Crystal record: Sr3CoV2O9 (P-3m1)

The starting structure is that of Sr3MgTa2O9 (P-3m1), with Ta replaced by V, and Mg replaced by Co.

VASP relaxed the atoms and the lattice in PBE+U, with PBE PAW potentials (O, V_pv, Co, Sr_sv), a 520 eV cutoff, Gaussian smearing of 0.05 eV, U = 3.25 eV on V d, U = 3.32 eV on Co d and 5×5×3 k-points along the computed cell's own vectors. r2SCAN was run once at that geometry, with no U, from the same starting spins. The spins are collinear and spin–orbit coupling is left out, so no moment has an orbital part. An atom's moment is the part within a sphere round it, so the atoms' moments needn't add up to the cell's. In a test, such moments on V to Ni lay typically 0.2 to 0.4 μB from measured ordered moments.

Computing times, on virtual CPUs of a shared server
Method | k-points | Work | Runs | Total CPU time
PBE+U (VASP) | 5×5×3 | 1 cell of 15 atoms, relaxed | 34 | 10 h
r2SCAN (VASP) | 5×5×3 | 1 cell of 15 atoms, fixed geometry | 1 | 11 min
A total includes any relaxation, mostly from another method's geometry, and further runs for band edges, spin states, other properties or references, whose cells and meshes can differ.

The PBE+U formation energy is against the pure elements, each relaxed by the same method but with no U on V or Co. It includes the fitted corrections of Wang et al. (2021) that the Materials Project uses: −0.687 eV for each O, −1.700 eV for each V and −1.638 eV for each Co. In a test on known compounds, such values lay typically 0.05 eV per atom from measured enthalpies, and over 0.18 in one case of ten. It doesn't show whether the crystal is stable against other compounds.

The crystal is trigonal (P-3m1). Its 15-atom cell in extended XYZ format, in Å:
15
Lattice="5.5304 0 0 -2.7652 4.7895 0 0 0 6.8146" pbc="T T T"
O 2.765 0 0
O 1.383 2.395 0
O -1.383 2.395 0
O 2.765 3.133 4.616
O 4.096 0.828 4.616
O 1.435 0.828 4.616
O 0 1.657 2.198
O -1.33 3.961 2.198
O 1.33 3.961 2.198
V 2.765 1.596 5.598
V 0 3.193 1.216
Co 0 0 3.407
Sr 0 0 0
Sr 2.765 1.596 2.207
Sr 0 3.193 4.607

Spin moments in μB, in the same order of atoms:
PBE+U: 0.00 0.00 0.00 0.02 0.02 0.02 0.02 0.02 0.02 0.07 0.07 2.69 0.00 0.00 0.00
r2SCAN: 0.01 0.01 0.01 0.05 0.05 0.05 0.05 0.05 0.05 −0.01 −0.01 2.69 0.00 0.00 0.00

Property | Method and value
Net spin moment of the 15-atom cell | PBE+U gives 3.00 μB, r2SCAN gives 2.99 μB
Formation energy | PBE+U gives −2.708 eV/atom
Volume | PBE+U gives 12.03 Å³ per atom

In PBE+U the state given has parallel spins, and a gap at the computed k-points. Its spins started with sizes of 3 μB on V and 4 μB on Co. The crystal was relaxed from a start with parallel spins. No other order was tried, so the true one is left open. The same was done from low starting moments on Co, which ended 42 meV per atom higher, with up to 0.9 μB on Co. The relaxation kept the symmetry of the atoms and their starting spins. Any distortions of under 0.02 Å were then averaged out.